Relaxed structures: BaCdTiSe4

Biaxial strain was applied to BaCdTiSe4 in the (100) plane. Positive strain is tensile. Indices refer to the conventional cell of the ordered crystal (P21/m). The atoms and the rest of the lattice relaxed, so that the only stress is the imposed one.

BaCdTiSe4 (P21/m), -1% biaxial strain in the (100) plane, relaxed in r2SCAN (VASP):
{"group": "P2_1/m", "cell": {"a": 6.454, "b": 7.473, "c": 8.687, "beta": 104.09}, "sites": [["Ba", "2e", 0.2704, 0.75, 0.4238], ["Cd", "2e", 0.2146, 0.75, 0.8747], ["Se", "2e", 0.0426, 0.25, 0.9352], ["Se", "2e", 0.1287, 0.25, 0.4026], ["Se", "4f", 0.4613, 0.5027, 0.7716], ["Ti", "2e", 0.2964, 0.25, 0.1865]]}

BaCdTiSe4 (P21/m), -1% biaxial strain in the (100) plane, relaxed in PBEsol (VASP):
{"group": "P2_1/m", "cell": {"a": 6.331, "b": 7.203, "c": 8.635, "beta": 104.56}, "sites": [["Ba", "2e", 0.2682, 0.75, 0.4272], ["Cd", "2e", 0.2097, 0.75, 0.8754], ["Se", "2e", 0.0452, 0.25, 0.931], ["Se", "2e", 0.1359, 0.25, 0.405], ["Se", "4f", 0.4547, 0.0065, 0.7719], ["Ti", "2e", 0.3008, 0.25, 0.1854]]}

BaCdTiSe4 (P21/m), +1% biaxial strain in the (100) plane, relaxed in r2SCAN (VASP):
{"group": "P2_1/m", "cell": {"a": 6.375, "b": 7.624, "c": 8.863, "beta": 104.72}, "sites": [["Ba", "2e", 0.2691, 0.75, 0.4197], ["Cd", "2e", 0.2153, 0.75, 0.8695], ["Se", "2e", 0.04, 0.25, 0.9428], ["Se", "2e", 0.1325, 0.25, 0.4041], ["Se", "4f", 0.4589, 0.5053, 0.769], ["Ti", "2e", 0.2981, 0.25, 0.1907]]}

BaCdTiSe4 (P21/m), +1% biaxial strain in the (100) plane, relaxed in PBEsol (VASP):
{"group": "P2_1/m", "cell": {"a": 6.244, "b": 7.349, "c": 8.81, "beta": 105.27}, "sites": [["Ba", "2e", 0.2653, 0.75, 0.4227], ["Cd", "2e", 0.2109, 0.75, 0.8714], ["Se", "2e", 0.0435, 0.25, 0.9386], ["Se", "2e", 0.14, 0.25, 0.406], ["Se", "4f", 0.4514, 0.0042, 0.7692], ["Ti", "2e", 0.3036, 0.25, 0.1899]]}

BaCdTiSe4 (P21/m), +2% biaxial strain in the (100) plane, relaxed in r2SCAN (VASP):
{"group": "P2_1/m", "cell": {"a": 6.34, "b": 7.699, "c": 8.951, "beta": 105.05}, "sites": [["Ba", "2e", 0.2682, 0.75, 0.4176], ["Cd", "2e", 0.2155, 0.75, 0.8667], ["Se", "2e", 0.0386, 0.25, 0.9467], ["Se", "2e", 0.1343, 0.25, 0.405], ["Se", "4f", 0.4578, 0.5067, 0.7673], ["Ti", "2e", 0.299, 0.25, 0.1931]]}

BaCdTiSe4 (P21/m), +2% biaxial strain in the (100) plane, relaxed in PBEsol (VASP):
{"group": "P2_1/m", "cell": {"a": 6.204, "b": 7.422, "c": 8.897, "beta": 105.64}, "sites": [["Ba", "2e", 0.2637, 0.75, 0.4205], ["Cd", "2e", 0.2115, 0.75, 0.8694], ["Se", "2e", 0.0426, 0.25, 0.9423], ["Se", "2e", 0.1421, 0.25, 0.4066], ["Se", "4f", 0.4497, 0.003, 0.7678], ["Ti", "2e", 0.305, 0.25, 0.1922]]}

BaCdTiSe4 (P21/m), +2% biaxial strain in the (100) plane, other dimensions held, relaxed in r2SCAN (VASP):
{"group": "P2_1/m", "cell": {"a": 6.421, "b": 7.699, "c": 8.951, "beta": 104.68}, "sites": [["Ba", "2e", 0.2691, 0.75, 0.4177], ["Cd", "2e", 0.2148, 0.75, 0.8642], ["Se", "2e", 0.0374, 0.25, 0.948], ["Se", "2e", 0.1312, 0.25, 0.4044], ["Se", "4f", 0.4609, 0.5079, 0.767], ["Ti", "2e", 0.2964, 0.25, 0.1928]]}

BaCdTiSe4 (P21/m), +2% biaxial strain in the (100) plane, other dimensions held, relaxed in PBEsol (VASP):
{"group": "P2_1/m", "cell": {"a": 6.294, "b": 7.422, "c": 8.897, "beta": 105.2}, "sites": [["Ba", "2e", 0.2652, 0.75, 0.4207], ["Cd", "2e", 0.2094, 0.75, 0.8653], ["Se", "2e", 0.041, 0.25, 0.944], ["Se", "2e", 0.1395, 0.25, 0.4065], ["Se", "4f", 0.4531, 0.0016, 0.7674], ["Ti", "2e", 0.3024, 0.25, 0.1919]]}
